Relaxed structures: Rh7Co

In Rh7Co, one Co atom in 4 was replaced by Fe or Ni. All runs used one cell of 32 atoms, in which the atoms and the lattice relaxed.

Rh7Co (Fm-3m), spin-polarized, not the ground state, relaxed in r2SCAN+rVV10:
{"group": "Fm-3m", "cell": {"a": 7.536}, "sites": [["Co", "4a", 0, 0, 0], ["Rh", "4b", 0, 0, 0.5], ["Rh", "24d", 0, 0.25, 0.25]]}

Fe substituting for Co in Rh7Co (Fm-3m), 1 in 4, spin-polarized, not the ground state, relaxed in r2SCAN:
{"group": "Pm-3m", "cell": {"a": 7.567}, "sites": [["Co", "3c", 0, 0.5, 0.5], ["Fe", "1a", 0, 0, 0], ["Rh", "1b", 0.5, 0.5, 0.5], ["Rh", "3d", 0, 0, 0.5], ["Rh", "12i", 0, 0.2507, 0.2507], ["Rh", "12j", 0.2501, 0.2501, 0.5]]}

Fe substituting for Co in Rh7Co (Fm-3m), 1 in 4, spin-polarized, not the ground state, relaxed in PBEsol:
{"group": "Pm-3m", "cell": {"a": 7.514}, "sites": [["Co", "3c", 0, 0.5, 0.5], ["Fe", "1a", 0, 0, 0], ["Rh", "1b", 0.5, 0.5, 0.5], ["Rh", "3d", 0, 0, 0.5], ["Rh", "12i", 0, 0.2506, 0.2506], ["Rh", "12j", 0.2501, 0.2501, 0.5]]}

Fe substituting for Co in Rh7Co (Fm-3m), 1 in 4, spin-polarized, not the ground state, relaxed in r2SCAN+rVV10:
{"group": "Pm-3m", "cell": {"a": 7.542}, "sites": [["Co", "3c", 0, 0.5, 0.5], ["Fe", "1a", 0, 0, 0], ["Rh", "1b", 0.5, 0.5, 0.5], ["Rh", "3d", 0, 0, 0.5], ["Rh", "12i", 0, 0.2508, 0.2508], ["Rh", "12j", 0.2501, 0.2501, 0.5]]}

Fe substituting for Co in Rh7Co (Fm-3m), 1 in 4, spin-polarized, not the ground state, relaxed in HSE06:
{"group": "Pm-3m", "cell": {"a": 7.551}, "sites": [["Co", "3c", 0, 0.5, 0.5], ["Fe", "1a", 0, 0, 0], ["Rh", "1b", 0.5, 0.5, 0.5], ["Rh", "3d", 0, 0, 0.5], ["Rh", "12i", 0, 0.2494, 0.2494], ["Rh", "12j", 0.2501, 0.2501, 0.5]]}

Ni substituting for Co in Rh7Co (Fm-3m), 1 in 4, spin-polarized, not the ground state, relaxed in r2SCAN:
{"group": "Pm-3m", "cell": {"a": 7.558}, "sites": [["Co", "3c", 0, 0.5, 0.5], ["Ni", "1a", 0, 0, 0], ["Rh", "1b", 0.5, 0.5, 0.5], ["Rh", "3d", 0, 0, 0.5], ["Rh", "12i", 0, 0.2503, 0.2503], ["Rh", "12j", 0.2503, 0.2503, 0.5]]}

Ni substituting for Co in Rh7Co (Fm-3m), 1 in 4, spin-polarized, not the ground state, relaxed in PBEsol:
{"group": "Pm-3m", "cell": {"a": 7.506}, "sites": [["Co", "3c", 0, 0.5, 0.5], ["Ni", "1a", 0, 0, 0], ["Rh", "1b", 0.5, 0.5, 0.5], ["Rh", "3d", 0, 0, 0.5], ["Rh", "12i", 0, 0.2505, 0.2505], ["Rh", "12j", 0.2501, 0.2501, 0.5]]}

Ni substituting for Co in Rh7Co (Fm-3m), 1 in 4, spin-polarized, not the ground state, relaxed in r2SCAN+rVV10:
{"group": "Pm-3m", "cell": {"a": 7.533}, "sites": [["Co", "3c", 0, 0.5, 0.5], ["Ni", "1a", 0, 0, 0], ["Rh", "1b", 0.5, 0.5, 0.5], ["Rh", "3d", 0, 0, 0.5], ["Rh", "12i", 0, 0.2502, 0.2502], ["Rh", "12j", 0.2503, 0.2503, 0.5]]}
